Relaxed structures: Zr2GeSiO8

In Zr2GeSiO8, a fraction x of the Zr atoms was replaced by Pb. Every composition used one cell of 12 atoms with 2 of these sites, and the atoms and the lattice relaxed.

ZrPbGeSiO8 (I-4), relaxed in r2SCAN (VASP):
{"group": "I-4", "cell": {"a": 4.837, "c": 10.874}, "sites": [["Ge", "2a", 0, 0, 0], ["O", "8g", 0.1606, 0.7258, 0.9169], ["O", "8g", 0.1725, 0.2557, 0.3248], ["Pb", "2b", 0, 0, 0.5], ["Si", "2c", 0, 0.5, 0.25], ["Zr", "2d", 0, 0.5, 0.75]]}

Pb2GeSiO8 (I-4), relaxed in PBEsol (VASP):
{"group": "I-4", "cell": {"a": 4.865, "c": 11.158}, "sites": [["Ge", "2a", 0, 0, 0], ["O", "8g", 0.1672, 0.2589, 0.328], ["O", "8g", 0.1678, 0.7325, 0.9194], ["Pb", "2b", 0, 0, 0.5], ["Pb", "2d", 0, 0.5, 0.75], ["Si", "2c", 0, 0.5, 0.25]]}

Pb2GeSiO8 (I-4), relaxed in r2SCAN (VASP):
{"group": "I-4", "cell": {"a": 4.871, "c": 11.08}, "sites": [["Ge", "2a", 0, 0, 0], ["O", "8g", 0.1642, 0.2591, 0.3279], ["O", "8g", 0.1648, 0.7295, 0.9192], ["Pb", "2b", 0, 0, 0.5], ["Pb", "2d", 0, 0.5, 0.75], ["Si", "2c", 0, 0.5, 0.25]]}
